Computed properties of CaSeS (Cc)

This crystal was modelled from BaSeS (Cc; itself made from BaS2 by substitution) by replacing Ba by Ca.

How was it computed?
Our DFT code relaxed the cell in LDA, with our DFT code's soft PAW datasets, plane waves to 420 eV, Gaussian smearing of 0.02 eV. That geometry also served for the hybrid PBE0@PBE (GPAW). A copy was also relaxed with the machine-learned potential MACE-MPA-0 and PBE (Quantum ESPRESSO).

Computing times, on virtual CPUs of a shared Intel Xeon (Granite Rapids) server
Method | k-points | One run
LDA (our DFT code) | 6×6×3 | 17 s on 1 CPU
PBE (Quantum ESPRESSO) | 6×6×3 | not given
PBE0@PBE (GPAW) | 4×4×2 | not given
MACE-MPA-0 | n/a | under 1 s on 1 CPU
One run is the wall time to compute the 6-atom cell from scratch, at fixed geometry with those k-points, plus any analysis of its bands, orbitals and charges, which differs between methods.

The formation energy's elemental references include the S8 molecule.

Where are the atoms?
Monoclinic, Cc (No. 9), with a = 8.896 Å, b = 4.343 Å, c = 7.948 Å, β = 119.6°
S 4a (0.344, 0.117, 0.468)
Se 4a (0.157, 0.620, 0.033)
Ca 4a (0.499, 0.375, 0.249)

Ca has 4 S at 2.87 to 2.95 and 4 Se at 2.86 to 2.95 Å.

What is known of its stability?
At 0 K, LDA finds no imaginary vibration at the zone centre.

What does the calculation predict?
Band gap (eV): LDA gives 0.68, PBE0@PBE gives 2.29, PBE gives 0.79
Formation energy (eV/atom): LDA gives −1.414, MACE-MPA-0 gives −1.259
Volume per atom (Å³): LDA gives 22.24, MACE-MPA-0 gives 24.76, PBE gives 24.47
Bulk modulus (GPa): LDA gives 54, MACE-MPA-0 gives 26
Shear modulus (GPa): LDA gives 25, MACE-MPA-0 gives 12
Highest TO phonon at Γ (cm⁻¹): LDA gives 322, MACE-MPA-0 gives 275

In LDA the gap is nearly direct; the valence edge is mainly S p and Se p; the conduction edge is mainly Se p and S p.